TiHfGe2 (P-6m2)

TiHfGe2 was modelled from TiTaGe2 (Pmm2; itself made from TiSi by substitution) by replacing Ta by Hf.

The geometry is from PBEsol (our DFT code, 420 eV cutoff) under symmetry constraints. Single-point runs followed with r2SCAN+rVV10 (VASP). Values from LDA (VASP) follow a separate relaxation.

Computing times, on virtual CPUs of a shared Intel Xeon (Granite Rapids) server
Method | k-points | One run
PBEsol (our DFT code) | 5×15×15 | 58 s on 1 CPU
LDA (VASP) | 5×15×15 | not given
r2SCAN+rVV10 (VASP) | 5×15×15 | not given
One run is the wall time to compute the 4-atom cell from scratch, at fixed geometry with those k-points, plus any analysis of its bands, orbitals and charges, which differs between methods.

The density of states is a broadened average over interpolated bands, and can be 20% or more from the value at the Fermi level itself. The Fermi velocity is from interpolated bands, which at times puts it 10 to 20% too low.

The crystal is hexagonal (P-6m2). Its primitive cell in extended XYZ format, in Å:
4
Lattice="0 -8.6123 0 1.5175 0 2.6284 -1.5175 0 2.6284" pbc="T T T"
Ti 0 0 5.086
Ge 0 -2.056 3.333
Ge 0 -6.556 3.333
Hf 0 -4.306 5.086

Property | PBEsol | r2SCAN+rVV10 | LDA
Formation energy (eV/atom) | −0.463 | n/a | −0.469
Volume per atom (Å³) | 17.18 | n/a | 16.81
Bulk modulus (GPa) | 126 | n/a | n/a
Density of states at E_F (states/eV per atom) | 0.76 | 0.62 | 0.79
Shear modulus (GPa) | 60 | n/a | n/a
Debye temperature from elasticity (K) | 333 | n/a | n/a
Highest phonon at Γ (cm⁻¹) | 310 | n/a | n/a
Mean Fermi velocity (10⁵ m/s) | 4.1 | 4.9 | 3.9

It has no band gap in PBEsol, and the states at the Fermi level are mainly Ti d and Hf d. The machine-learned potential SevenNet-l3i5 has no result, as it relaxes the parent to another structure.

At 0 K, PBEsol finds no imaginary vibration at the zone centre.